MgTiS3 (P1)

MgTiS3 was built from MgTiO3 (Cm; itself made from Ga2O3 by substitution) by replacing O by S.

VASP relaxed the cell in r2SCAN, with PBE PAW potentials (Mg, S, Ti_sv), a 450 eV cutoff, Gaussian smearing of 0.02 eV. That geometry also served for the hybrid HSE06 (VASP). A copy was also relaxed with PBEsol (VASP).

Computing times, on virtual CPUs of a shared Intel Xeon server
Method | k-points | One run
r2SCAN (VASP) | 7×4×7 | not given
r2SCAN (GPAW) | 7×4×7 | 10 min on 8 CPUs
PBEsol (VASP) | 7×4×7 | not given
GLLB-SC (GPAW) | 7×4×7 | 3.6 min on 4 CPUs
HSE06 (VASP) | 4×2×4 | not given
One run is the wall time to compute the 10-atom cell from scratch, at fixed geometry with those k-points, plus any analysis of its bands, orbitals and charges, which differs between methods.

The formation energy's elemental references include the S8 molecule.

The crystal is triclinic (P1). Its primitive cell in extended XYZ format, in Å:
10
Lattice="3.533 0.0045 -0.0064 0.0075 6.1214 -0.0745 -1.7831 -0.3599 9.2616" pbc="T T T"
S 0.002 5.396 8.127
S 1.781 2.975 0.919
S 1.775 2.722 7.229
S 0.007 2.38 4.208
S 0.012 6.001 1.785
S 1.769 5.282 5.166
Mg 1.773 0.873 3.397
Mg 1.765 1.002 9.045
Ti 0.008 3.877 5.869
Ti 3.434 4.448 0.076

Ti has 6 S at 2.24 to 2.72 Å.

Property | Method and value
Band gap (eV) | r2SCAN gives 0.38, HSE06 gives 0.95, PBEsol gives 0.12
Formation energy (eV/atom) | r2SCAN gives −1.462, PBEsol gives −1.278
Volume per atom (Å³) | r2SCAN gives 20.01, PBEsol gives 19.26
Harmonic-mean electron mass (m_e) | r2SCAN gives 0.799

In r2SCAN the gap is nearly direct; the valence edge is mainly S p; the conduction edge is mainly Ti d. Local-orbital LDA in the program CP2K has no result, as its relaxation didn't settle in 14 steps.

At 0 K, the machine-learned potential MACE-MPA-0 finds no imaginary vibration in a supercell of 80 atoms.